Relaxed structures: CuAlGeSe4

Biaxial strain was applied to CuAlGeSe4 in the (100) plane. Positive strain is tensile. Indices refer to the conventional cell of the ordered crystal (I-4). The atoms and the rest of the lattice relaxed, so that the only stress is the imposed one.

CuAlGeSe4 (I-4), -2% biaxial strain in the (100) plane, relaxed in PBEsol (GPAW):
{"group": "C2", "cell": {"a": 7.728, "b": 10.435, "c": 5.356, "beta": 133.85}, "sites": [["Al", "2b", 0, 0.2485, 0.5], ["Cu", "2a", 0, 0.9998, 0], ["Ge", "2a", 0, 0.5008, 0], ["Se", "4c", 0.2294, 0.6353, 0.5021], ["Se", "4c", 0.2337, 0.8652, 0.9629]]}

CuAlGeSe4 (I-4), -1% biaxial strain in the (100) plane, relaxed in PBEsol (GPAW):
{"group": "C2", "cell": {"a": 7.728, "b": 10.542, "c": 5.41, "beta": 134.43}, "sites": [["Al", "2b", 0, 0.2493, 0.5], ["Cu", "2a", 0, 0.9998, 0], ["Ge", "2a", 0, 0.5004, 0], ["Se", "4c", 0.2302, 0.6345, 0.5004], ["Se", "4c", 0.2329, 0.8658, 0.9629]]}

CuAlGeSe4 (I-4), +1% biaxial strain in the (100) plane, relaxed in PBEsol (GPAW):
{"group": "C2", "cell": {"a": 7.729, "b": 10.755, "c": 5.411, "beta": 134.43}, "sites": [["Al", "2b", 0, 0.7506, 0.5], ["Cu", "2a", 0, 0.0002, 0], ["Ge", "2a", 0, 0.4996, 0], ["Se", "4c", 0.2321, 0.367, 0.5005], ["Se", "4c", 0.2347, 0.1328, 0.9663]]}

CuAlGeSe4 (I-4), +2% biaxial strain in the (100) plane, relaxed in PBEsol (GPAW):
{"group": "C2", "cell": {"a": 7.73, "b": 10.861, "c": 5.356, "beta": 133.85}, "sites": [["Al", "2b", 0, 0.7511, 0.5], ["Cu", "2a", 0, 0.0006, 0], ["Ge", "2a", 0, 0.4991, 0], ["Se", "4c", 0.2334, 0.3676, 0.5024], ["Se", "4c", 0.2371, 0.132, 0.9692]]}

CuAlGeSe4 (I-4), +2% biaxial strain in the (100) plane, other dimensions held, relaxed in PBEsol (GPAW):
{"group": "C2", "cell": {"a": 7.806, "b": 10.861, "c": 5.465, "beta": 134.43}, "sites": [["Al", "2b", 0, 0.7505, 0.5], ["Cu", "2a", 0, 0.0003, 0], ["Ge", "2a", 0, 0.4995, 0], ["Se", "4c", 0.2353, 0.3684, 0.4999], ["Se", "4c", 0.2384, 0.1314, 0.9731]]}
